Relaxed structures: BaSr2Ti3O9

In BaSr2Ti3O9, one O atom in 18 (site 2 of 2) was replaced by N or Cl. All runs used one cell of 30 atoms, in which the atoms and the lattice relaxed.

Cl substituting for O (site 2 of 2) in BaSr2Ti3O9 (P-3m1), 1 in 18, spin-polarized, relaxed in PBE (Quantum ESPRESSO):
{"group": "C2/m", "cell": {"a": 9.977, "b": 5.633, "c": 13.944, "beta": 92.03}, "sites": [["Ba", "2a", 0, 0, 0], ["Ba", "2c", 0, 0, 0.5], ["Cl", "2b", 0, 0.5, 0], ["O", "2d", 0, 0.5, 0.5], ["O", "4e", 0.25, 0.25, 0], ["O", "4f", 0.25, 0.25, 0.5], ["O", "4i", 0.1483, 0, 0.1675], ["O", "4i", 0.1734, 0, 0.665], ["O", "8j", 0.0787, 0.251, 0.3324], ["O", "8j", 0.1038, 0.2538, 0.8255], ["Sr", "4i", 0.1608, 0.5, 0.1834], ["Sr", "4i", 0.1737, 0.5, 0.661], ["Ti", "4i", 0.018, 0, 0.7438], ["Ti", "4i", 0.1616, 0.5, 0.419], ["Ti", "4i", 0.1988, 0.5, 0.9027]]}
